Relaxed structures: Pd3Sn

In Pd3Sn, a fraction x of the Sn atoms was replaced by Hf. Every composition used one cell of 8 atoms with 2 of these sites, and the atoms and the lattice relaxed.

Pd6HfSn (Fm-3m), relaxed in PBEsol (VASP):
{"group": "Fm-3m", "cell": {"a": 7.921}, "sites": [["Hf", "4a", 0, 0, 0], ["Pd", "24d", 0, 0.25, 0.25], ["Sn", "4b", 0, 0, 0.5]]}

Pd6HfSn (Fm-3m), relaxed in LDA (GPAW):
{"group": "Fm-3m", "cell": {"a": 7.856}, "sites": [["Hf", "4a", 0, 0, 0], ["Pd", "24d", 0, 0.25, 0.25], ["Sn", "4b", 0, 0, 0.5]]}

Pd6HfSn (Fm-3m), relaxed in TM (VASP):
{"group": "Fm-3m", "cell": {"a": 7.941}, "sites": [["Hf", "4a", 0, 0, 0], ["Pd", "24d", 0, 0.25, 0.25], ["Sn", "4b", 0, 0, 0.5]]}

Pd3Hf (Pm-3m), relaxed in LDA (GPAW):
{"group": "Pm-3m", "cell": {"a": 3.921}, "sites": [["Hf", "1a", 0, 0, 0], ["Pd", "3c", 0, 0.5, 0.5]]}
